Relaxed structures: HfMnO4

Films of HfMnO4 with (010) faces were cut to different thicknesses. Each has the bulk's composition, and bare surfaces. Indices refer to the conventional cell of the ordered crystal (P2/c). The in-plane lattice was held at the bulk's, and all atoms relaxed.

HfMnO4 (P2/c), spin-polarized, not the ground state, relaxed in PBEsol:
{"group": "P2/c", "cell": {"a": 4.75, "b": 5.127, "c": 5.0, "beta": 99.17}, "sites": [["Hf", "2f", 0.5, 0.2781, 0.25], ["Mn", "2e", 0, 0.1656, 0.75], ["O", "4g", 0.2366, 0.0764, 0.4888], ["O", "4g", 0.2571, 0.4099, 0.8998]]}

The (010) surface of HfMnO4 (P2/c), 5.1 Å film, spin-polarized, not the ground state, relaxed in HSE06:
12
Lattice="4.9988 0.0661 0 -0.696 4.6784 0 0 0 17.2037" pbc="T T F"
O 2.184 1.05 6.503
O -0.381 3.661 6.503
Hf 3.401 2.389 7.36
Mn 1.25 0.017 7.596
O -0.139 1.154 8.139
O 1.943 3.557 8.139
O 2.36 1.187 9.064
O 4.442 3.59 9.064
Mn 3.749 0.05 9.608
Hf 0.902 2.356 9.844
O 4.684 1.083 10.7
O 2.118 3.694 10.7

The (010) surface of HfMnO4 (P2/c), 5.1 Å film, spin-polarized, not the ground state, relaxed in PBEsol:
12
Lattice="5.0003 -0.0002 0 -0.7584 4.6899 0 0 0 17.2037" pbc="T T F"
O 2.171 1.029 6.502
O -0.429 3.661 6.502
Hf 3.371 2.345 7.384
Mn 1.25 0 7.619
O -0.156 1.153 8.135
O 1.897 3.537 8.135
O 2.345 1.153 9.068
O 4.398 3.537 9.068
Mn 3.75 0 9.585
Hf 0.871 2.345 9.82
O 4.671 1.029 10.701
O 2.071 3.661 10.701

The (010) surface of HfMnO4 (P2/c), 5.1 Å film, spin-polarized, not the ground state, relaxed in r2SCAN:
12
Lattice="5.0068 0.0447 0 -0.7173 4.6897 0 0 0 17.2037" pbc="T T F"
O 2.183 1.051 6.496
O -0.396 3.661 6.496
Hf 3.396 2.378 7.358
Mn 1.252 0.011 7.607
O -0.152 1.154 8.138
O 1.938 3.559 8.138
O 2.351 1.176 9.066
O 4.442 3.581 9.066
Mn 3.755 0.034 9.597
Hf 0.893 2.356 9.846
O 4.686 1.073 10.708
O 2.107 3.684 10.708

The (010) surface of HfMnO4 (P2/c), 10.3 Å film, spin-polarized, not the ground state, relaxed in HSE06:
24
Lattice="4.9988 0.0661 0 -0.696 4.6784 0 0 0 22.3295" pbc="T T F"
O 2.155 1.077 6.471
O -0.351 3.634 6.471
Hf 3.401 2.389 7.296
Mn 1.25 0.017 7.604
O 4.779 1.177 8.138
O 2.023 3.6 8.138
O 2.258 1.12 9.001
O -0.454 3.591 9.001
Mn 3.749 0.05 9.428
Hf 0.902 2.356 10.029
O 4.33 1.259 10.653
O 2.472 3.519 10.653
O 1.831 1.226 11.676
O -0.028 3.486 11.676
Hf 3.401 2.389 12.3
Mn 1.25 0.017 12.902
O 4.757 1.154 13.328
O 2.045 3.624 13.328
O 2.28 1.144 14.191
O -0.477 3.567 14.191
Mn 3.749 0.05 14.725
Hf 0.902 2.356 15.033
O 4.654 1.11 15.859
O 2.148 3.667 15.859

The (010) surface of HfMnO4 (P2/c), 10.3 Å film, spin-polarized, not the ground state, relaxed in PBEsol:
24
Lattice="5.0003 -0.0002 0 -0.7584 4.6899 0 0 0 22.3295" pbc="T T F"
O 2.168 1.038 6.493
O -0.426 3.651 6.493
Hf 3.371 2.345 7.367
Mn 1.25 0 7.634
O 4.806 1.144 8.175
O 1.936 3.546 8.175
O 2.267 1.093 9.024
O -0.525 3.597 9.024
Mn 3.75 0 9.451
Hf 0.871 2.345 10.011
O 4.307 1.206 10.685
O 2.435 3.484 10.685
O 1.806 1.206 11.644
O -0.065 3.484 11.644
Hf 3.371 2.345 12.318
Mn 1.25 0 12.878
O 4.767 1.093 13.305
O 1.975 3.597 13.305
O 2.306 1.144 14.154
O -0.564 3.546 14.154
Mn 3.75 0 14.695
Hf 0.871 2.345 14.962
O 4.668 1.038 15.837
O 2.074 3.651 15.837

The (010) surface of HfMnO4 (P2/c), 10.3 Å film, spin-polarized, not the ground state, relaxed in r2SCAN:
24
Lattice="5.0068 0.0447 0 -0.7173 4.6897 0 0 0 22.3295" pbc="T T F"
O 2.167 1.069 6.463
O -0.381 3.643 6.463
Hf 3.396 2.378 7.306
Mn 1.252 0.011 7.606
O 4.797 1.174 8.142
O 1.996 3.582 8.142
O 2.261 1.114 9.005
O -0.475 3.599 9.005
Mn 3.755 0.034 9.435
Hf 0.893 2.356 10.017
O 4.334 1.245 10.666
O 2.459 3.512 10.666
O 1.83 1.222 11.664
O -0.044 3.49 11.664
Hf 3.396 2.378 12.312
Mn 1.252 0.011 12.894
O 4.765 1.136 13.324
O 2.028 3.621 13.324
O 2.293 1.152 14.187
O -0.507 3.56 14.187
Mn 3.755 0.034 14.723
Hf 0.893 2.356 15.023
O 4.67 1.091 15.867
O 2.123 3.666 15.867

The (010) surface of HfMnO4 (P2/c), 15.4 Å film, spin-polarized, not the ground state, relaxed in HSE06:
36
Lattice="4.9988 0.0661 0 -0.696 4.6784 0 0 0 27.4553" pbc="T T F"
O 2.153 1.078 6.422
O -0.35 3.633 6.422
Hf 3.401 2.389 7.246
Mn 1.25 0.017 7.555
O 4.777 1.174 8.087
O 2.025 3.603 8.087
O 2.257 1.122 8.953
O -0.454 3.59 8.953
Mn 3.749 0.05 9.373
Hf 0.902 2.356 9.988
O 4.329 1.256 10.603
O 2.473 3.522 10.603
O 1.822 1.237 11.636
O -0.019 3.474 11.636
Hf 3.401 2.389 12.231
Mn 1.25 0.017 12.879
O 4.71 1.132 13.292
O 2.092 3.645 13.292
O 2.21 1.099 14.163
O -0.407 3.612 14.163
Mn 3.749 0.05 14.576
Hf 0.902 2.356 15.225
O 4.321 1.27 15.82
O 2.481 3.507 15.82
O 1.829 1.222 16.852
O -0.026 3.489 16.852
Hf 3.401 2.389 17.467
Mn 1.25 0.017 18.082
O 4.757 1.155 18.502
O 2.045 3.623 18.502
O 2.277 1.141 19.369
O -0.474 3.57 19.369
Mn 3.749 0.05 19.9
Hf 0.902 2.356 20.209
O 4.652 1.111 21.034
O 2.15 3.666 21.034

The (010) surface of HfMnO4 (P2/c), 15.4 Å film, spin-polarized, not the ground state, relaxed in PBEsol:
36
Lattice="5.0003 -0.0002 0 -0.7584 4.6899 0 0 0 27.4553" pbc="T T F"
O 2.167 1.038 6.49
O -0.426 3.652 6.49
Hf 3.371 2.345 7.364
Mn 1.25 0 7.631
O 4.806 1.143 8.173
O 1.936 3.546 8.173
O 2.271 1.095 9.019
O -0.529 3.594 9.019
Mn 3.75 0 9.446
Hf 0.871 2.345 10.012
O 4.307 1.199 10.687
O 2.435 3.49 10.687
O 1.803 1.212 11.631
O -0.061 3.477 11.631
Hf 3.371 2.345 12.301
Mn 1.25 0 12.877
O 4.757 1.105 13.328
O 1.985 3.584 13.328
O 2.257 1.105 14.127
O -0.516 3.584 14.127
Mn 3.75 0 14.578
Hf 0.871 2.345 15.154
O 4.303 1.212 15.824
O 2.439 3.477 15.824
O 1.807 1.2 16.768
O -0.065 3.49 16.768
Hf 3.371 2.345 17.444
Mn 1.25 0 18.009
O 4.771 1.095 18.436
O 1.971 3.594 18.436
O 2.306 1.144 19.282
O -0.564 3.546 19.282
Mn 3.75 0 19.824
Hf 0.871 2.345 20.091
O 4.668 1.038 20.966
O 2.074 3.652 20.966

The (010) surface of HfMnO4 (P2/c), 15.4 Å film, spin-polarized, not the ground state, relaxed in r2SCAN:
36
Lattice="5.0068 0.0447 0 -0.7173 4.6897 0 0 0 27.4553" pbc="T T F"
O 2.166 1.069 6.423
O -0.38 3.643 6.423
Hf 3.396 2.378 7.266
Mn 1.252 0.011 7.566
O 4.796 1.173 8.102
O 1.997 3.584 8.102
O 2.262 1.115 8.965
O -0.476 3.597 8.965
Mn 3.755 0.034 9.391
Hf 0.893 2.356 9.984
O 4.333 1.24 10.628
O 2.46 3.517 10.628
O 1.824 1.231 11.626
O -0.038 3.481 11.626
Hf 3.396 2.378 12.255
Mn 1.252 0.011 12.872
O 4.733 1.13 13.302
O 2.06 3.627 13.302
O 2.229 1.108 14.153
O -0.443 3.604 14.153
Mn 3.755 0.034 14.583
Hf 0.893 2.356 15.2
O 4.328 1.254 15.83
O 2.465 3.503 15.83
O 1.83 1.218 16.828
O -0.044 3.494 16.828
Hf 3.396 2.378 17.472
Mn 1.252 0.011 18.064
O 4.766 1.138 18.49
O 2.027 3.619 18.49
O 2.292 1.15 19.354
O -0.506 3.562 19.354
Mn 3.755 0.034 19.889
Hf 0.893 2.356 20.189
O 4.669 1.092 21.032
O 2.123 3.665 21.032
